Pt2AlCu9 (P4/mmm)

This crystal was built from Pt2NiCu9 (P4/mmm; itself made from PtCu3 by substitution) by replacing Ni by Al.

Structure relaxed by PBEsol in the program GPAW. Relaxed separately: the machine-learned potential MACE-MPA-0.

Computing times, on virtual CPUs of a shared server
Method | k-points | One run
PBEsol (GPAW) | 9×9×3 | 2 min on 6 CPUs
MACE-MPA-0 | n/a | under 1 s on 1 CPU
One run is the wall time to compute the 12-atom cell from scratch, at fixed geometry with those k-points, plus any analysis of its bands, orbitals and charges, which differs between methods.

The density of states is a broadened average over interpolated bands, and can be 20% or more from the value at the Fermi level itself.

The crystal is tetragonal (P4/mmm). Its primitive cell in extended XYZ format, in Å:
12
Lattice="0 3.6942 0 0 0 3.6942 10.8036 0 0" pbc="T T T"
Al 5.402 0 0
Cu 0 0 1.847
Cu 8.988 1.847 1.847
Cu 0 1.847 0
Cu 3.64 0 1.847
Cu 1.816 1.847 1.847
Cu 3.64 1.847 0
Cu 7.164 0 1.847
Cu 5.402 1.847 1.847
Cu 7.164 1.847 0
Pt 8.983 0 0
Pt 1.821 0 0

Method | Formation energy (eV/atom) | Volume per atom (Å³) | Bulk modulus (GPa) | Density of states within 0.4 eV of E_F (states/eV per atom)
PBEsol | −0.152 | 12.29 | n/a | 0.31
MACE-MPA-0 | −0.154 | 12.80 | 145 | n/a

It has no band gap in PBEsol, and the states at the Fermi level are mainly Cu d and Pt d.

At 0 K, MACE-MPA-0 finds no imaginary vibration in a supercell of 48 atoms.